Relaxed structures: MgZr6Sn

In MgZr6Sn, one Sn atom in 6 was replaced by Ga, In or Pb. All runs used one cell of 48 atoms, in which the atoms and the lattice relaxed.

MgZr6Sn (P-6m2), relaxed in r2SCAN+rVV10:
{"group": "P-6m2", "cell": {"a": 6.307, "c": 5.15}, "sites": [["Mg", "1a", 0, 0, 0], ["Sn", "1f", "2/3", "1/3", 0.5], ["Zr", "3j", 0.5035, 0.0071, 0], ["Zr", "3k", 0.166, 0.3321, 0.5]]}

Ga substituting for Sn in MgZr6Sn (P-6m2), 1 in 6, relaxed in r2SCAN:
{"group": "P-62m", "cell": {"a": 10.939, "c": 10.315}, "sites": [["Ga", "1a", 0, 0, 0], ["Mg", "6i", 0, 0.6667, 0.25], ["Sn", "1b", 0, 0, 0.5], ["Sn", "2c", "1/3", "2/3", 0], ["Sn", "2d", "1/3", "2/3", 0.5], ["Zr", "3f", 0, 0.501, 0], ["Zr", "3g", 0, 0.5009, 0.5], ["Zr", "6i", 0, 0.1609, 0.2477], ["Zr", "6j", 0.1635, 0.8339, 0], ["Zr", "6k", 0.166, 0.8331, 0.5], ["Zr", "12l", 0.17, 0.5027, 0.2496]]}

Ga substituting for Sn in MgZr6Sn (P-6m2), 1 in 6, relaxed in PBEsol:
{"group": "P-62m", "cell": {"a": 10.792, "c": 10.209}, "sites": [["Ga", "1a", 0, 0, 0], ["Mg", "6i", 0, 0.6667, 0.25], ["Sn", "1b", 0, 0, 0.5], ["Sn", "2c", "1/3", "2/3", 0], ["Sn", "2d", "1/3", "2/3", 0.5], ["Zr", "3f", 0, 0.5004, 0], ["Zr", "3g", 0, 0.5004, 0.5], ["Zr", "6i", 0, 0.1613, 0.2475], ["Zr", "6j", 0.164, 0.8344, 0], ["Zr", "6k", 0.1662, 0.3329, 0.5], ["Zr", "12l", 0.1696, 0.5022, 0.2495]]}

In substituting for Sn in MgZr6Sn (P-6m2), 1 in 6, relaxed in r2SCAN:
{"group": "P-62m", "cell": {"a": 10.963, "c": 10.344}, "sites": [["In", "1a", 0, 0, 0], ["Mg", "6i", 0, 0.6671, 0.2499], ["Sn", "1b", 0, 0, 0.5], ["Sn", "2c", "1/3", "2/3", 0], ["Sn", "2d", "1/3", "2/3", 0.5], ["Zr", "3f", 0, 0.5005, 0], ["Zr", "3g", 0, 0.5009, 0.5], ["Zr", "6i", 0, 0.1633, 0.2506], ["Zr", "6j", 0.166, 0.832, 0], ["Zr", "6k", 0.1661, 0.8327, 0.5], ["Zr", "12l", 0.17, 0.5036, 0.2501]]}

In substituting for Sn in MgZr6Sn (P-6m2), 1 in 6, relaxed in PBEsol:
{"group": "P-62m", "cell": {"a": 10.815, "c": 10.238}, "sites": [["In", "1b", 0, 0, 0.5], ["Mg", "6i", 0, 0.667, 0.2501], ["Sn", "1a", 0, 0, 0], ["Sn", "2c", "1/3", "2/3", 0], ["Sn", "2d", "1/3", "2/3", 0.5], ["Zr", "3f", 0, 0.5004, 0], ["Zr", "3g", 0, 0.5, 0.5], ["Zr", "6i", 0, 0.1636, 0.2495], ["Zr", "6j", 0.1666, 0.3333, 0], ["Zr", "6k", 0.1666, 0.8325, 0.5], ["Zr", "12l", 0.1696, 0.5031, 0.2499]]}

Pb substituting for Sn in MgZr6Sn (P-6m2), 1 in 6, relaxed in r2SCAN:
{"group": "P-62m", "cell": {"a": 10.969, "c": 10.352}, "sites": [["Mg", "6i", 0, 0.6669, 0.2501], ["Pb", "1b", 0, 0, 0.5], ["Sn", "1a", 0, 0, 0], ["Sn", "2c", "1/3", "2/3", 0], ["Sn", "2d", "1/3", "2/3", 0.5], ["Zr", "3f", 0, 0.5006, 0], ["Zr", "3g", 0, 0.5004, 0.5], ["Zr", "6i", 0, 0.1642, 0.2486], ["Zr", "6j", 0.1662, 0.8327, 0], ["Zr", "6k", 0.1671, 0.8318, 0.5], ["Zr", "12l", 0.1701, 0.5037, 0.2498]]}

Pb substituting for Sn in MgZr6Sn (P-6m2), 1 in 6, relaxed in PBEsol:
{"group": "P-62m", "cell": {"a": 10.819, "c": 10.251}, "sites": [["Mg", "6i", 0, 0.6669, 0.2499], ["Pb", "1a", 0, 0, 0], ["Sn", "1b", 0, 0, 0.5], ["Sn", "2c", "1/3", "2/3", 0], ["Sn", "2d", "1/3", "2/3", 0.5], ["Zr", "3f", 0, 0.4999, 0], ["Zr", "3g", 0, 0.5001, 0.5], ["Zr", "6i", 0, 0.1647, 0.2515], ["Zr", "6j", 0.1675, 0.3353, 0], ["Zr", "6k", 0.1667, 0.3335, 0.5], ["Zr", "12l", 0.1696, 0.5032, 0.2502]]}

Pb substituting for Sn in MgZr6Sn (P-6m2), 1 in 6, relaxed in r2SCAN+rVV10:
{"group": "P-62m", "cell": {"a": 10.93, "c": 10.314}, "sites": [["Mg", "6i", 0, 0.6669, 0.2501], ["Pb", "1b", 0, 0, 0.5], ["Sn", "1a", 0, 0, 0], ["Sn", "2c", "1/3", "2/3", 0], ["Sn", "2d", "1/3", "2/3", 0.5], ["Zr", "3f", 0, 0.5007, 0], ["Zr", "3g", 0, 0.5005, 0.5], ["Zr", "6i", 0, 0.1641, 0.2486], ["Zr", "6j", 0.1662, 0.8327, 0], ["Zr", "6k", 0.1672, 0.8319, 0.5], ["Zr", "12l", 0.1702, 0.5038, 0.2498]]}
